Relaxed structures: La2NiPtO6

In La2NiPtO6, the spins of the Ni atoms were started parallel, alternating in sign from one plane of Ni to the next, or absent. The atoms, the lattice and the sizes of the moments relaxed in each state.

La2NiPtO6 (P21/c), spins ferromagnetic, relaxed in r2SCAN (VASP):
{"group": "P2_1/c", "cell": {"a": 5.559, "b": 5.673, "c": 9.645, "beta": 125.04}, "sites": [["La", "4e", 0.2381, 0.5508, 0.2494], ["Ni", "2a", 0, 0, 0], ["O", "4e", 0.1585, 0.705, 0.9535], ["O", "4e", 0.2505, 0.207, 0.9531], ["O", "4e", 0.3378, 0.5202, 0.75], ["Pt", "2d", 0.5, 0, 0.5]]}

La2NiPtO6 (P21/c), spins ferromagnetic, relaxed in PBEsol (VASP):
{"group": "P2_1/c", "cell": {"a": 5.488, "b": 5.675, "c": 9.54, "beta": 124.87}, "sites": [["La", "4e", 0.2355, 0.5576, 0.2493], ["Ni", "2a", 0, 0, 0], ["O", "4e", 0.1537, 0.7039, 0.953], ["O", "4e", 0.2526, 0.2043, 0.9526], ["O", "4e", 0.3379, 0.5203, 0.7484], ["Pt", "2d", 0.5, 0, 0.5]]}

La2NiPtO6 (P21/c), spins alternating (001) planes, relaxed in r2SCAN (VASP):
{"group": "P2_1/c", "cell": {"a": 5.56, "b": 5.672, "c": 9.645, "beta": 125.03}, "sites": [["La", "4e", 0.2382, 0.0507, 0.7494], ["Ni", "2a", 0, 0, 0], ["O", "4e", 0.1586, 0.205, 0.4536], ["O", "4e", 0.2505, 0.707, 0.4532], ["O", "4e", 0.3377, 0.0201, 0.25], ["Pt", "2d", 0.5, 0, 0.5]]}

La2NiPtO6 (P21/c), spins alternating (001) planes, relaxed in PBEsol (VASP):
{"group": "P2_1/c", "cell": {"a": 5.489, "b": 5.674, "c": 9.54, "beta": 124.87}, "sites": [["La", "4e", 0.2355, 0.0576, 0.7492], ["Ni", "2a", 0, 0, 0], ["O", "4e", 0.1538, 0.204, 0.4531], ["O", "4e", 0.2526, 0.7043, 0.4526], ["O", "4e", 0.3377, 0.0201, 0.2483], ["Pt", "2d", 0.5, 0, 0.5]]}

La2NiPtO6 (P21/c), no spin, relaxed in r2SCAN (VASP):
{"group": "P2_1/c", "cell": {"a": 5.596, "b": 5.658, "c": 9.573, "beta": 125.76}, "sites": [["La", "4e", 0.2399, 0.5462, 0.2495], ["Ni", "2a", 0, 0, 0], ["O", "4e", 0.1616, 0.7163, 0.9558], ["O", "4e", 0.241, 0.2074, 0.9569], ["O", "4e", 0.3288, 0.5195, 0.7433], ["Pt", "2d", 0.5, 0, 0.5]]}

La2NiPtO6 (P21/c), no spin, relaxed in PBEsol (VASP):
{"group": "P2_1/c", "cell": {"a": 5.54, "b": 5.661, "c": 9.49, "beta": 125.71}, "sites": [["La", "4e", 0.2614, 0.5521, 0.2495], ["Ni", "2a", 0, 0, 0], ["O", "4e", 0.1554, 0.5211, 0.7435], ["O", "4e", 0.2488, 0.2143, 0.5453], ["O", "4e", 0.3316, 0.7058, 0.544], ["Pt", "2d", 0.5, 0, 0.5]]}
